Relaxed structures: Ge

Films of Ge with (111) faces were cut to different thicknesses. Hydrogen caps every broken bond. The in-plane lattice was held at the bulk's, and all atoms relaxed.

The (111) surface of Ge (Fd-3m), 6.7 Å film, hydrogen-capped, relaxed in PBE (GPAW):
6
Lattice="4.0769 0 0 -2.0385 3.5307 0 0 0 20.282" pbc="T T F"
H 0 0 6.548
Ge 0 0 8.119
Ge 0 2.354 8.904
Ge 0 2.354 11.378
Ge 2.038 1.177 12.163
H 2.038 1.177 13.734

The (111) surface of Ge (Fd-3m), 10.0 Å film, hydrogen-capped, relaxed in PBE (GPAW):
8
Lattice="4.0769 0 0 -2.0385 3.5307 0 0 0 23.6115" pbc="T T F"
H 0 0 6.551
Ge 0 0 8.122
Ge 0 2.354 8.909
Ge 0 2.354 11.391
Ge 2.038 1.177 12.22
Ge 2.038 1.177 14.703
Ge 0 0 15.489
H 0 0 17.061

The (111) surface of Ge (Fd-3m), 13.3 Å film, hydrogen-capped, relaxed in PBE (GPAW):
10
Lattice="4.0769 0 0 -2.0385 3.5307 0 0 0 26.9411" pbc="T T F"
H 0 0 6.552
Ge 0 0 8.124
Ge 0 2.354 8.91
Ge 0 2.354 11.395
Ge 2.038 1.177 12.225
Ge 2.038 1.177 14.716
Ge 0 0 15.546
Ge 0 0 18.031
Ge 0 2.354 18.817
H 0 2.354 20.389

The (111) surface of Ge (Fd-3m), 16.6 Å film, hydrogen-capped, relaxed in PBE (GPAW):
12
Lattice="4.0769 0 0 -2.0385 3.5307 0 0 0 30.2707" pbc="T T F"
H 0 0 6.553
Ge 0 0 8.125
Ge 0 2.354 8.912
Ge 0 2.354 11.397
Ge 2.038 1.177 12.227
Ge 2.038 1.177 14.72
Ge 0 0 15.55
Ge 0 0 18.044
Ge 0 2.354 18.874
Ge 0 2.354 21.359
Ge 2.038 1.177 22.146
H 2.038 1.177 23.718
